Computed properties of CsRbH2BrCl3 (C2)

CsRbH2BrCl3 was derived from CsRbH2Cl4 (I422) by replacing 25% of the Cl by Br in an ordered pattern.

Method
VASP relaxed the cell in HSE06, with PBE PAW potentials (H, Cl, Br, Rb_sv, Cs_sv), a 520 eV cutoff, Gaussian smearing of 0.02 eV, 25% exact exchange screened at 0.2 1/Å, and energies, forces and stresses corrected to twice the k-points along each axis by r2SCAN's change. A copy was also relaxed with r2SCAN (VASP).

Computing times, on virtual CPUs of a shared Intel Xeon server
Method | k-points | One run
HSE06 (VASP) | 2×2×2 | not given
r2SCAN (VASP) | 5×5×5 | not given
rSCAN (GPAW) | 5×5×5 | 4.8 min on 2 CPUs
SCAN+rVV10 (VASP) | 5×5×5 | not given
r2SCAN50 (VASP) | 3×3×3 | not given
RPA@r2SCAN (VASP) | n/a | not given
One run is the wall time to compute the 8-atom cell from scratch, at fixed geometry with those k-points, plus any analysis of its bands, orbitals and charges, which differs between methods. Semilocal runs correct the energies, forces and stresses of HSE06 (VASP) and r2SCAN50 (VASP) for a coarse k-mesh, and a single run's time leaves them out. The RPA's time for a cell covers about twenty starts of its program, on the primitive cell and several k-meshes, which count as one run.

The formation energy's elemental references include the Br2 molecule. The HSE06 k-mesh is coarse, which can put its gap about 0.1 eV off.

Structure
The crystal is monoclinic (C2). Its primitive cell in extended XYZ format, in Å:
8
Lattice="-3.714 3.714 4.4331 3.7432 -3.7432 4.4817 3.6907 3.7199 -4.4574" pbc="T T T"
H -0.177 3.537 2.217
H 3.762 0.019 2.241
Br 1.164 4.877 2.217
Cl 2.677 1.132 2.224
Cl -1.171 2.543 2.217
Cl 4.875 -1.066 2.257
Rb 3.703 3.703 0
Cs 0.031 0.031 0

Properties
Method | Band gap (eV) | Formation energy (eV/atom) | Volume per atom (Å³) | Bulk modulus (GPa)
HSE06 | 5.90 | −1.295 | 30.79 | 10
r2SCAN | 5.47 | −1.404 | 29.67 | 13

In HSE06 the gap is direct; the valence edge is mainly Br p; the conduction edge is mainly Cl s and Rb s. r2SCAN50 typically makes a semiconductor's gap 2.2 eV too wide. The hybrid r2SCAN50 in the program VASP disagrees on the band gap, giving 8.56 eV.

Stability
At 0 K, PBEsol in the program VASP finds no imaginary vibration at the zone centre. The RPA's numerical error is about 5 meV per atom in a crystal with a clear gap and 15 in one without, or at times three times that, so it doesn't resolve smaller differences. In RPA@r2SCAN (VASP), at the HSE06 geometry, this crystal's formation energy from the elements is −1.362 eV/atom, and its energy of mixing from CsRbH2Cl4 and CsRbH2Br4 in the I422 structure is −1.8 meV/atom.